Relaxed structures: La2PtTe

In La2PtTe, every Pt atom was replaced by Ni, Pd or Ir. Each began in the structure of La2PtTe, and the atoms and the lattice relaxed within its symmetry.

La2PtTe (R-3m), relaxed in BEEF-vdW (VASP):
{"group": "R-3m", "cell": {"a": 4.347, "c": 23.404}, "sites": [["La", "6c", 0, 0, 0.2616], ["Pt", "3a", 0, 0, 0], ["Te", "3b", 0, 0, 0.5]]}

La2PtTe (R-3m), relaxed in r2SCAN+rVV10 (our DFT code):
{"group": "R-3m", "cell": {"a": 4.289, "c": 23.175}, "sites": [["La", "6c", 0, 0, 0.2618], ["Pt", "3a", 0, 0, 0], ["Te", "3b", 0, 0, 0.5]]}

La2PtTe (R-3m), relaxed in HSE03 (our DFT code):
{"group": "R-3m", "cell": {"a": 4.31, "c": 23.223}, "sites": [["La", "6c", 0, 0, 0.2619], ["Pt", "3a", 0, 0, 0], ["Te", "3b", 0, 0, 0.5]]}

La2PtTe (R-3m), relaxed in optB88-vdW (SIESTA):
{"group": "R-3m", "cell": {"a": 4.328, "c": 23.217}, "sites": [["La", "6c", 0, 0, 0.2618], ["Pt", "3a", 0, 0, 0], ["Te", "3b", 0, 0, 0.5]]}

La2NiTe (R-3m), relaxed in PBEsol (our DFT code):
{"group": "R-3m", "cell": {"a": 4.151, "c": 22.842}, "sites": [["La", "6c", 0, 0, 0.263], ["Ni", "3a", 0, 0, 0], ["Te", "3b", 0, 0, 0.5]]}

La2NiTe (R-3m), relaxed in r2SCAN+rVV10 (our DFT code):
{"group": "R-3m", "cell": {"a": 4.204, "c": 23.078}, "sites": [["La", "6c", 0, 0, 0.2631], ["Ni", "3a", 0, 0, 0], ["Te", "3b", 0, 0, 0.5]]}

La2NiTe (R-3m), relaxed in HSE06 (our DFT code):
{"group": "R-3m", "cell": {"a": 4.222, "c": 23.101}, "sites": [["La", "6c", 0, 0, 0.2629], ["Ni", "3a", 0, 0, 0], ["Te", "3b", 0, 0, 0.5]]}

La2NiTe (R-3m), relaxed in HSE03 (our DFT code):
{"group": "R-3m", "cell": {"a": 4.226, "c": 23.087}, "sites": [["La", "6c", 0, 0, 0.2629], ["Ni", "3a", 0, 0, 0], ["Te", "3b", 0, 0, 0.5]]}

La2PdTe (R-3m), relaxed in PBEsol (our DFT code):
{"group": "R-3m", "cell": {"a": 4.245, "c": 23.034}, "sites": [["La", "6c", 0, 0, 0.2603], ["Pd", "3a", 0, 0, 0], ["Te", "3b", 0, 0, 0.5]]}

La2PdTe (R-3m), relaxed in r2SCAN+rVV10 (our DFT code):
{"group": "R-3m", "cell": {"a": 4.298, "c": 23.229}, "sites": [["La", "6c", 0, 0, 0.2607], ["Pd", "3a", 0, 0, 0], ["Te", "3b", 0, 0, 0.5]]}

La2PdTe (R-3m), relaxed in HSE06 (our DFT code):
{"group": "R-3m", "cell": {"a": 4.316, "c": 23.309}, "sites": [["La", "6c", 0, 0, 0.2604], ["Pd", "3a", 0, 0, 0], ["Te", "3b", 0, 0, 0.5]]}

La2PdTe (R-3m), relaxed in HSE03 (our DFT code):
{"group": "R-3m", "cell": {"a": 4.32, "c": 23.294}, "sites": [["La", "6c", 0, 0, 0.2604], ["Pd", "3a", 0, 0, 0], ["Te", "3b", 0, 0, 0.5]]}

La2IrTe (R-3m), relaxed in BEEF-vdW (VASP):
{"group": "R-3m", "cell": {"a": 4.333, "c": 22.897}, "sites": [["Ir", "3a", 0, 0, 0], ["La", "6c", 0, 0, 0.2635], ["Te", "3b", 0, 0, 0.5]]}

La2IrTe (R-3m), relaxed in r2SCAN+rVV10 (our DFT code):
{"group": "R-3m", "cell": {"a": 4.278, "c": 22.636}, "sites": [["Ir", "3a", 0, 0, 0], ["La", "6c", 0, 0, 0.2638], ["Te", "3b", 0, 0, 0.5]]}

La2IrTe (R-3m), relaxed in HSE06 (our DFT code):
{"group": "R-3m", "cell": {"a": 4.286, "c": 22.714}, "sites": [["Ir", "3a", 0, 0, 0], ["La", "6c", 0, 0, 0.2636], ["Te", "3b", 0, 0, 0.5]]}

La2IrTe (R-3m), relaxed in HSE03 (our DFT code):
{"group": "R-3m", "cell": {"a": 4.289, "c": 22.717}, "sites": [["Ir", "3a", 0, 0, 0], ["La", "6c", 0, 0, 0.2636], ["Te", "3b", 0, 0, 0.5]]}

La2IrTe (R-3m), relaxed in optB88-vdW (SIESTA):
{"group": "R-3m", "cell": {"a": 4.317, "c": 22.705}, "sites": [["Ir", "3a", 0, 0, 0], ["La", "6c", 0, 0, 0.2637], ["Te", "3b", 0, 0, 0.5]]}

La2NiTe (R-3m), held on the lattice of La2PtTe, relaxed in r2SCAN (our DFT code):
{"group": "R-3m", "cell": {"a": 4.316, "c": 23.253}, "sites": [["La", "6c", 0, 0, 0.2633], ["Ni", "3a", 0, 0, 0], ["Te", "3b", 0, 0, 0.5]]}

La2NiTe (R-3m), held on the lattice of La2PtTe, relaxed in PBEsol (our DFT code):
{"group": "R-3m", "cell": {"a": 4.239, "c": 22.994}, "sites": [["La", "6c", 0, 0, 0.2632], ["Ni", "3a", 0, 0, 0], ["Te", "3b", 0, 0, 0.5]]}

La2NiTe (R-3m), held on the lattice of La2PtTe, relaxed in r2SCAN+rVV10 (our DFT code):
{"group": "R-3m", "cell": {"a": 4.289, "c": 23.176}, "sites": [["La", "6c", 0, 0, 0.2632], ["Ni", "3a", 0, 0, 0], ["Te", "3b", 0, 0, 0.5]]}

La2NiTe (R-3m), held on the lattice of La2PtTe, relaxed in HSE06 (our DFT code):
{"group": "R-3m", "cell": {"a": 4.306, "c": 23.231}, "sites": [["La", "6c", 0, 0, 0.2631], ["Ni", "3a", 0, 0, 0], ["Te", "3b", 0, 0, 0.5]]}

La2NiTe (R-3m), held on the lattice of La2PtTe, relaxed in HSE03 (our DFT code):
{"group": "R-3m", "cell": {"a": 4.31, "c": 23.222}, "sites": [["La", "6c", 0, 0, 0.263], ["Ni", "3a", 0, 0, 0], ["Te", "3b", 0, 0, 0.5]]}
